La8CuSn2 (P-1)

The starting structure is a calculated one from the Alexandria database (agm003528612).

How was it computed?
The geometry is from PBEsol (420 eV cutoff) under symmetry constraints. Single-point runs followed with the hybrid HSE06. Values from the machine-learned potential PET-OMAD-S and r2SCAN follow a separate relaxation.

Computing times, on virtual CPUs of a shared AMD EPYC server
Method | k-points | One run
PBEsol | 6×5×3 | 1.8 min on 1 CPU
r2SCAN | 6×5×3 | 1.8 min on 1 CPU
HSE06 | 6×5×3 | 84 s on 6 CPUs
HSE03 | 6×5×3 | 84 s on 6 CPUs
PET-OMAD-S | n/a | under 1 s on 1 CPU
One run is the wall time to compute the 11-atom cell from scratch, at fixed geometry with those k-points, plus any analysis of its bands, orbitals and charges, which differs between methods.

The relaxed crystal lies within 0.1 Å of the higher symmetry C2/m. In a test of crystals so near a higher symmetry, about one in twenty had stopped over 1 meV per atom short of its minimum. HSE06 tends to make a metal's bands too wide and its moments too large, so a GGA is often nearer to measurement. The density of states is a broadened average over interpolated bands, and can be 20% or more from the value at the Fermi level itself.

Where are the atoms?
data_La8CuSn2
_symmetry_space_group_name_H-M 'P-1'
_symmetry_Int_Tables_number 2
_cell_length_a 5.316
_cell_length_b 6.81
_cell_length_c 10.029
_cell_angle_alpha 108.69
_cell_angle_beta 105.28
_cell_angle_gamma 90.03
loop_
_atom_site_label
_atom_site_fract_x
_atom_site_fract_y
_atom_site_fract_z
Cu1 0 0 0
Sn1 0.3279 0.2801 0.6566
La1 0.0879 0.4478 0.1758
La2 0.1514 0.9779 0.3015
La3 0.7162 0.2905 0.4323
La4 0.506 0.7762 0.0102

What does the calculation predict?
Property | PBEsol | HSE06 | PET-OMAD-S | r2SCAN
Formation energy (eV/atom) | −0.352 | n/a | −0.466 | −0.410
Volume per atom (Å³) | 30.03 | n/a | 29.58 | 32.30
Bulk modulus (GPa) | 41 | n/a | 45 | 35
Density of states within 0.4 eV of E_F (states/eV per atom) | 1.19 | 0.82 | n/a | 1.06
Shear modulus (GPa) | 12 | n/a | 17 | 13
Debye temperature from elasticity (K) | 140 | n/a | 167 | 149

It has no band gap in PBEsol, and the states at the Fermi level are mainly La d. It has none in HSE06 or HSE03 either.

What is known of its stability?
At 0 K, PBEsol finds a vibration that is very soft or unstable, though r2SCAN finds no imaginary vibration at the zone centre.